Relaxed structures: Ti3CN2

The amount of Mo in Ti3CN2 was varied, by putting it in place of one Ti atom (next to 6 N) in cells of 24 and 12 atoms. In each cell the atoms and the lattice relaxed.

Mo substituting for Ti (next to 6 N) in Ti3CN2 (P-3m1), 8.33% Mo, relaxed in PBE (VASP):
{"group": "P-3m1", "cell": {"a": 6.061, "c": 7.41}, "sites": [["C", "1a", 0, 0, 0], ["C", "3e", 0, 0.5, 0], ["Mo", "1b", 0, 0, 0.5], ["N", "2d", "1/3", "2/3", 0.3379], ["N", "6i", 0.1705, 0.3411, 0.6664], ["Ti", "2d", "1/3", "2/3", 0.8382], ["Ti", "3f", 0, 0.5, 0.5], ["Ti", "6i", 0.1652, 0.3304, 0.1682]]}

Mo substituting for Ti (next to 6 N) in Ti3CN2 (P-3m1), 16.7% Mo, relaxed in PBE (VASP):
12
Lattice="0 -2.6128 1.5085 0 2.6128 1.5085 -15.0126 0 0" pbc="T T T"
C -14.981 0 0
Ti -11.259 0 0
C -7.538 0 0
Mo -3.753 0 0
Ti -13.735 -0.871 1.509
N -10.053 -0.871 1.509
Ti -6.323 -0.871 1.509
N -2.434 -0.871 1.509
N -12.466 0.871 1.509
Ti -8.784 0.871 1.509
N -5.072 0.871 1.509
Ti -1.184 0.871 1.509
